Relaxed structures: YAuGe

In YAuGe, every Au atom was replaced by Li, Mg or Cd. Each began in the structure of YAuGe, and the atoms and the lattice relaxed within its symmetry.

YAuGe (P63mc), relaxed in r2SCAN+D3(BJ)-ATM+SOC (our DFT code):
{"group": "P6_3mc", "cell": {"a": 4.402, "c": 7.363}, "sites": [["Au", "2b", "1/3", "2/3", 0.2496], ["Ge", "2b", "1/3", "2/3", 0.8251], ["Y", "2a", 0, 0, 0.0344]]}

YLiGe (P63mc), unstable to distortion according to a learned potential, relaxed in PBEsol (our DFT code):
{"group": "P6_3mc", "cell": {"a": 4.358, "c": 7.085}, "sites": [["Ge", "2b", "1/3", "2/3", 0.7957], ["Li", "2b", "1/3", "2/3", 0.2765], ["Y", "2a", 0, 0, 0.0369]]}

YLiGe (P63mc), unstable to distortion according to a learned potential, relaxed in PBE (VASP):
{"group": "P6_3mc", "cell": {"a": 4.41, "c": 7.193}, "sites": [["Ge", "2b", "1/3", "2/3", 0.7937], ["Li", "2b", "1/3", "2/3", 0.2788], ["Y", "2a", 0, 0, 0.0366]]}

YLiGe (P63mc), unstable to distortion according to a learned potential, relaxed in r2SCAN+D3(BJ)-ATM+SOC (our DFT code):
{"group": "P6_3mc", "cell": {"a": 4.363, "c": 7.185}, "sites": [["Ge", "2b", "1/3", "2/3", 0.7937], ["Li", "2b", "1/3", "2/3", 0.2786], ["Y", "2a", 0, 0, 0.0367]]}

YMgGe (P63/mmc), unstable to distortion according to a learned potential, relaxed in PBEsol (our DFT code):
{"group": "P6_3/mmc", "cell": {"a": 4.616, "c": 6.823}, "sites": [["Ge", "2d", "1/3", "2/3", 0.75], ["Mg", "2c", "1/3", "2/3", 0.25], ["Y", "2a", 0, 0, 0]]}

YMgGe (P63/mmc), unstable to distortion according to a learned potential, relaxed in PBE (VASP):
{"group": "P6_3/mmc", "cell": {"a": 4.668, "c": 6.934}, "sites": [["Ge", "2d", "1/3", "2/3", 0.75], ["Mg", "2c", "1/3", "2/3", 0.25], ["Y", "2a", 0, 0, 0]]}

YMgGe (P63/mmc), unstable to distortion according to a learned potential, relaxed in r2SCAN+D3(BJ)-ATM+SOC (our DFT code):
{"group": "P6_3/mmc", "cell": {"a": 4.603, "c": 6.948}, "sites": [["Ge", "2d", "1/3", "2/3", 0.75], ["Mg", "2c", "1/3", "2/3", 0.25], ["Y", "2a", 0, 0, 0]]}

YCdGe (P63/mmc), unstable to distortion according to a learned potential, relaxed in PBEsol (our DFT code):
{"group": "P6_3/mmc", "cell": {"a": 4.538, "c": 7.202}, "sites": [["Cd", "2c", "1/3", "2/3", 0.25], ["Ge", "2d", "1/3", "2/3", 0.75], ["Y", "2a", 0, 0, 0]]}

YCdGe (P63/mmc), unstable to distortion according to a learned potential, relaxed in PBE (VASP):
{"group": "P6_3/mmc", "cell": {"a": 4.635, "c": 7.274}, "sites": [["Cd", "2c", "1/3", "2/3", 0.25], ["Ge", "2d", "1/3", "2/3", 0.75], ["Y", "2a", 0, 0, 0]]}

YCdGe (P63/mmc), unstable to distortion according to a learned potential, relaxed in r2SCAN+D3(BJ)-ATM+SOC (our DFT code):
{"group": "P6_3/mmc", "cell": {"a": 4.54, "c": 7.344}, "sites": [["Cd", "2c", "1/3", "2/3", 0.25], ["Ge", "2d", "1/3", "2/3", 0.75], ["Y", "2a", 0, 0, 0]]}

YMgGe (P63/mmc), held on the lattice of YAuGe, relaxed in r2SCAN (our DFT code):
{"group": "P6_3/mmc", "cell": {"a": 4.423, "c": 7.411}, "sites": [["Ge", "2d", "1/3", "2/3", 0.75], ["Mg", "2c", "1/3", "2/3", 0.25], ["Y", "2a", 0, 0, 0]]}

YMgGe (started in P63/mmc), held on the lattice of YAuGe, relaxed in PBEsol (our DFT code):
{"group": "P6_3mc", "cell": {"a": 4.413, "c": 7.217}, "sites": [["Ge", "2b", "1/3", "2/3", 0.7863], ["Mg", "2b", "1/3", "2/3", 0.2864], ["Y", "2a", 0, 0, 0.0364]]}

YMgGe (P63/mmc), held on the lattice of YAuGe, relaxed in PBE (VASP):
{"group": "P6_3/mmc", "cell": {"a": 4.474, "c": 7.353}, "sites": [["Ge", "2d", "1/3", "2/3", 0.75], ["Mg", "2c", "1/3", "2/3", 0.25], ["Y", "2a", 0, 0, 0]]}

YMgGe (P63/mmc), held on the lattice of YAuGe, relaxed in r2SCAN+D3(BJ)-ATM+SOC (our DFT code):
{"group": "P6_3/mmc", "cell": {"a": 4.402, "c": 7.365}, "sites": [["Ge", "2d", "1/3", "2/3", 0.75], ["Mg", "2c", "1/3", "2/3", 0.25], ["Y", "2a", 0, 0, 0]]}
